YSc3Si6N8O6 (Cm)

This crystal was modelled from Y2Si3N4O3 (P-421m) by replacing 75% of the Y by Sc in an ordered pattern.

PBEsol: plane-wave DFT (VASP), gave the structure
MACE-MPA-0: machine-learned potential, relaxed for itself
r2SCAN: meta-GGA DFT (VASP), at the PBEsol geometry

Computing times, on virtual CPUs of a shared server
Method | k-points | One run
PBEsol (VASP) | 3×3×5 | 6.1 min on 1 CPU
r2SCAN (VASP) | 3×3×5 | 7.4 min on 2 CPUs
MACE-MPA-0 | n/a | under 1 s on 1 CPU
One run is the wall time to compute the 24-atom cell from scratch, at fixed geometry with those k-points, plus any analysis of its bands, orbitals and charges, which differs between methods.

data_YSc3Si6N8O6
_symmetry_space_group_name_H-M 'Cm'
_symmetry_Int_Tables_number 8
_cell_length_a 10.618
_cell_length_b 10.52
_cell_length_c 4.765
_cell_angle_alpha 90
_cell_angle_beta 91.07
_cell_angle_gamma 90
loop_
_atom_site_label
_atom_site_fract_x
_atom_site_fract_y
_atom_site_fract_z
N1 0.2822 0.1259 0.7887
N2 0.2011 0.3718 0.7786
N3 0.1272 0.2187 0.2263
N4 0.3752 0.295 0.216
O1 0.3679 0 0.2898
O2 0.0016 0.1344 0.7148
O3 0.0177 0 0.1934
O4 0.4934 0 0.7932
O5 0.623 0 0.2805
Si1 0.351 0 0.9462
Si2 0.0047 0.148 0.0582
Si3 0.6389 0 0.937
Si4 0.2488 0.2525 0.0024
Sc1 0.1757 0 0.5196
Sc2 0.0077 0.3305 0.4834
Y1 0.8352 0 0.5035

Property | Method and value
Band gap (eV) | PBEsol gives 2.45, r2SCAN gives 2.93
Formation energy (eV/atom) | PBEsol gives −2.106, MACE-MPA-0 gives −2.080
Volume per atom (Å³) | PBEsol gives 11.09, MACE-MPA-0 gives 11.55
Harmonic-mean electron mass (m_e) | PBEsol gives 1.008
Harmonic-mean hole mass (m_e) | PBEsol gives 1.70

In PBEsol the gap is indirect; the valence edge is mainly N p.

At 0 K, MACE-MPA-0 finds it unstable, with imaginary vibration at the zone centre (down to 94i cm⁻¹).